Crystal record: Sn3Pb3C4Ge2 (P3m1)

Sn3Pb3C4Ge2 was derived from Sn3Si3C4Ge2 (P3m1; itself made from SiC by substitution) by replacing Si by Pb.

VASP relaxed the cell in rev-vdW-DF2, with PBE PAW potentials (C, Ge_d, Sn_d, Pb_d), a 520 eV cutoff, Gaussian smearing of 0.1 eV.

Computing times, on virtual CPUs of a shared server
Method | k-points | One run
rev-vdW-DF2 (VASP) | 11×11×2 | 2.4 min on 12 CPUs
r2SCAN+rVV10 (VASP) | 11×11×2 | 13 min on 2 CPUs
One run is the wall time to compute the 12-atom cell from scratch, at fixed geometry with those k-points, plus any analysis of its bands, orbitals and charges, which differs between methods.

An atom moved by 1.2 Å as the cell relaxed, so its bonds may not be those that it was built with. The cell's proportions changed by 39% as it relaxed. The density of states is a broadened average over interpolated bands, and can be 20% or more from the value at the Fermi level itself. The formation energy's elemental references include diamond-cubic C.

Property | rev-vdW-DF2
Formation energy (eV/atom) | 0.962
Volume per atom (Å³) | 21.73
Density of states within 0.4 eV of E_F (states/eV per atom) | 0.22

It has no band gap in rev-vdW-DF2.

In rev-vdW-DF2 it is unstable against its elements.

Trigonal, P3m1 (No. 156), with a = 3.895 Å, c = 19.848 Å
C 1a (0, 0, 0.3572), 1b (1/3, 2/3, 0.7099), 1c (2/3, 1/3, 0.2147), 1b (1/3, 2/3, 0.0608)
Pb 1c (2/3, 1/3, 0.6719), 1b (1/3, 2/3, 0.1776), 1a (0, 0, 0.0247)
Ge 1a (0, 0, 0.8834), 1c (2/3, 1/3, 0.5322)
Sn 1b (1/3, 2/3, 0.8197), 1c (2/3, 1/3, 0.3250), 1a (0, 0, 0.4690)